Relaxed structures: ZrPt2Ga

Superlattices of ZrPt2Ga and VPt2Ga were built with (0001) interfaces. Each has n planes of Zr and then n of V, and n was varied. Indices refer to the conventional cell of the ordered crystal (P63/mmc). Each stands free: its atoms and lattice relaxed, so the two kinds of layer share one in-plane lattice. The two pure crystals are given unstrained, in the same structure.

ZrPt2Ga (P63/mmc), relaxed in PBEsol (VASP):
{"group": "P6_3/mmc", "cell": {"a": 4.274, "c": 8.563}, "sites": [["Ga", "2a", 0, 0, 0], ["Pt", "4f", "1/3", "2/3", 0.5878], ["Zr", "2c", "1/3", "2/3", 0.25]]}

ZrPt2Ga (P63/mmc), relaxed in LDA (our DFT code):
{"group": "P6_3/mmc", "cell": {"a": 4.241, "c": 8.512}, "sites": [["Ga", "2a", 0, 0, 0], ["Pt", "4f", "1/3", "2/3", 0.5879], ["Zr", "2c", "1/3", "2/3", 0.25]]}

ZrVPt4Ga2 (P-6m2), 1 + 1 superlattice, relaxed in LDA (our DFT code):
{"group": "P-6m2", "cell": {"a": 4.192, "c": 8.276}, "sites": [["Ga", "2i", "2/3", "1/3", 0.2322], ["Pt", "2g", 0, 0, 0.3317], ["Pt", "2h", "1/3", "2/3", 0.1567], ["V", "1a", 0, 0, 0], ["Zr", "1d", "1/3", "2/3", 0.5]]}

ZrVPt4Ga2 (P-6m2), 1 + 1 superlattice, relaxed in r2SCAN (our DFT code):
{"group": "P-6m2", "cell": {"a": 4.24, "c": 8.394}, "sites": [["Ga", "2i", "2/3", "1/3", 0.2331], ["Pt", "2g", 0, 0, 0.3316], ["Pt", "2h", "1/3", "2/3", 0.1564], ["V", "1a", 0, 0, 0], ["Zr", "1d", "1/3", "2/3", 0.5]]}

ZrVPt4Ga2 (P-3m1), 2 + 2 superlattice, relaxed in LDA (our DFT code):
{"group": "P-3m1", "cell": {"a": 4.195, "c": 16.545}, "sites": [["Ga", "1a", 0, 0, 0], ["Ga", "1b", 0, 0, 0.5], ["Ga", "2c", 0, 0, 0.2373], ["Pt", "2d", "1/3", "2/3", 0.0402], ["Pt", "2d", "1/3", "2/3", 0.1974], ["Pt", "2d", "1/3", "2/3", 0.5465], ["Pt", "2d", "1/3", "2/3", 0.7145], ["V", "2d", "1/3", "2/3", 0.8779], ["Zr", "2d", "1/3", "2/3", 0.3713]]}

ZrVPt4Ga2 (P-3m1), 2 + 2 superlattice, relaxed in r2SCAN (our DFT code):
{"group": "P-3m1", "cell": {"a": 4.242, "c": 16.782}, "sites": [["Ga", "1a", 0, 0, 0], ["Ga", "1b", 0, 0, 0.5], ["Ga", "2c", 0, 0, 0.2376], ["Pt", "2d", "1/3", "2/3", 0.0399], ["Pt", "2d", "1/3", "2/3", 0.1968], ["Pt", "2d", "1/3", "2/3", 0.5466], ["Pt", "2d", "1/3", "2/3", 0.7147], ["V", "2d", "1/3", "2/3", 0.8777], ["Zr", "2d", "1/3", "2/3", 0.3713]]}

VPt2Ga (P63/mmc), spin-polarized, relaxed in PBEsol (VASP):
{"group": "P6_3/mmc", "cell": {"a": 4.189, "c": 8.057}, "sites": [["Ga", "2a", 0, 0, 0], ["Pt", "4f", "1/3", "2/3", 0.587], ["V", "2c", "1/3", "2/3", 0.25]]}

VPt2Ga (P63/mmc), spin-polarized, relaxed in LDA (our DFT code):
{"group": "P6_3/mmc", "cell": {"a": 4.155, "c": 8.006}, "sites": [["Ga", "2a", 0, 0, 0], ["Pt", "4f", "1/3", "2/3", 0.5871], ["V", "2c", "1/3", "2/3", 0.25]]}

VPt2Ga (P63/mmc), spin-polarized, relaxed in r2SCAN (our DFT code) (doubtful):
{"group": "P6_3/mmc", "cell": {"a": 4.191, "c": 8.279}, "sites": [["Ga", "2a", 0, 0, 0], ["Pt", "4f", "1/3", "2/3", 0.5888], ["V", "2c", "1/3", "2/3", 0.25]]}
